Relaxed structures: Sn2GeSi

In Sn2GeSi, a fraction x of the Ge atoms was replaced by Pb. Every composition used one cell of 8 atoms with 2 of these sites, and the atoms and the lattice relaxed.

Sn2GeSi (I-42d), relaxed in GAM (VASP):
{"group": "I-42d", "cell": {"a": 6.194, "c": 12.379}, "sites": [["Ge", "4a", 0, 0, 0], ["Si", "4b", 0, 0, 0.5], ["Sn", "8d", 0.2379, 0.75, 0.625]]}

Sn2GeSi (I-42d), relaxed in vdW-DF-cx (VASP):
{"group": "I-42d", "cell": {"a": 6.09, "c": 12.179}, "sites": [["Ge", "4a", 0, 0, 0], ["Si", "4b", 0, 0, 0.5], ["Sn", "8d", 0.2435, 0.75, 0.625]]}

Sn2GeSi (I-42d), relaxed in HISS (our DFT code):
{"group": "I-42d", "cell": {"a": 6.028, "c": 12.055}, "sites": [["Ge", "4a", 0, 0, 0], ["Si", "4b", 0, 0, 0.5], ["Sn", "8d", 0.2444, 0.75, 0.625]]}

Sn2GeSi (I-42d), relaxed in LDA (CP2K):
{"group": "I-42d", "cell": {"a": 5.966, "c": 11.931}, "sites": [["Ge", "4a", 0, 0, 0], ["Si", "4b", 0, 0, 0.5], ["Sn", "8d", 0.2445, 0.75, 0.625]]}

Sn4PbGeSi2 (I-4), relaxed in PBEsol (our DFT code):
{"group": "I-4", "cell": {"a": 6.203, "c": 12.372}, "sites": [["Ge", "2a", 0, 0, 0], ["Pb", "2c", 0, 0.5, 0.25], ["Si", "2b", 0, 0, 0.5], ["Si", "2d", 0, 0.5, 0.75], ["Sn", "8g", 0.2284, 0.7353, 0.6195]]}

Sn4PbGeSi2 (I-4), relaxed in GAM (VASP):
{"group": "I-4", "cell": {"a": 6.373, "c": 12.672}, "sites": [["Ge", "2a", 0, 0, 0], ["Pb", "2c", 0, 0.5, 0.25], ["Si", "2b", 0, 0, 0.5], ["Si", "2d", 0, 0.5, 0.75], ["Sn", "8g", 0.2219, 0.736, 0.6198]]}

Sn4PbGeSi2 (I-4), relaxed in vdW-DF-cx (VASP):
{"group": "I-4", "cell": {"a": 6.234, "c": 12.429}, "sites": [["Ge", "2a", 0, 0, 0], ["Pb", "2c", 0, 0.5, 0.25], ["Si", "2b", 0, 0, 0.5], ["Si", "2d", 0, 0.5, 0.75], ["Sn", "8g", 0.2286, 0.7359, 0.6198]]}

Sn4PbGeSi2 (I-4), relaxed in r2SCAN+SOC (our DFT code):
{"group": "I-4", "cell": {"a": 6.218, "c": 12.406}, "sites": [["Ge", "2a", 0, 0, 0], ["Pb", "2c", 0, 0.5, 0.25], ["Si", "2b", 0, 0, 0.5], ["Si", "2d", 0, 0.5, 0.75], ["Sn", "8g", 0.2293, 0.7358, 0.6198]]}

Sn4PbGeSi2 (I-4), relaxed in HSE06 (our DFT code):
{"group": "I-4", "cell": {"a": 6.213, "c": 12.392}, "sites": [["Ge", "2a", 0, 0, 0], ["Pb", "2c", 0, 0.5, 0.25], ["Si", "2b", 0, 0, 0.5], ["Si", "2d", 0, 0.5, 0.75], ["Sn", "8g", 0.2291, 0.7359, 0.6198]]}

Sn4PbGeSi2 (I-4), relaxed in HISS (our DFT code):
{"group": "I-4", "cell": {"a": 6.169, "c": 12.312}, "sites": [["Ge", "2a", 0, 0, 0], ["Pb", "2c", 0, 0.5, 0.25], ["Si", "2b", 0, 0, 0.5], ["Si", "2d", 0, 0.5, 0.75], ["Sn", "8g", 0.2298, 0.736, 0.6199]]}

Sn4PbGeSi2 (I-4), relaxed in LDA (CP2K):
{"group": "I-4", "cell": {"a": 6.093, "c": 12.157}, "sites": [["Ge", "2a", 0, 0, 0], ["Pb", "2c", 0, 0.5, 0.25], ["Si", "2b", 0, 0, 0.5], ["Si", "2d", 0, 0.5, 0.75], ["Sn", "8g", 0.2311, 0.7372, 0.6204]]}

Sn2PbSi (I-42d), relaxed in PBEsol (our DFT code):
{"group": "I-42d", "cell": {"a": 6.368, "c": 12.579}, "sites": [["Pb", "4a", 0, 0, 0], ["Si", "4b", 0, 0, 0.5], ["Sn", "8d", 0.2119, 0.75, 0.625]]}

Sn2PbSi (I-42d), relaxed in r2SCAN+SOC (our DFT code):
{"group": "I-42d", "cell": {"a": 6.385, "c": 12.624}, "sites": [["Pb", "4a", 0, 0, 0], ["Si", "4b", 0, 0, 0.5], ["Sn", "8d", 0.2131, 0.75, 0.625]]}

Sn2PbSi (I-42d), relaxed in HSE06 (our DFT code):
{"group": "I-42d", "cell": {"a": 6.375, "c": 12.608}, "sites": [["Pb", "4a", 0, 0, 0], ["Si", "4b", 0, 0, 0.5], ["Sn", "8d", 0.2131, 0.75, 0.625]]}

Sn2PbSi (I-42d), relaxed in HISS (our DFT code):
{"group": "I-42d", "cell": {"a": 6.328, "c": 12.523}, "sites": [["Pb", "4a", 0, 0, 0], ["Si", "4b", 0, 0, 0.5], ["Sn", "8d", 0.214, 0.75, 0.625]]}

Sn2PbSi (I-42d), relaxed in LDA (CP2K):
{"group": "I-42d", "cell": {"a": 6.228, "c": 12.359}, "sites": [["Pb", "4a", 0, 0, 0], ["Si", "4b", 0, 0, 0.5], ["Sn", "8d", 0.2169, 0.75, 0.625]]}
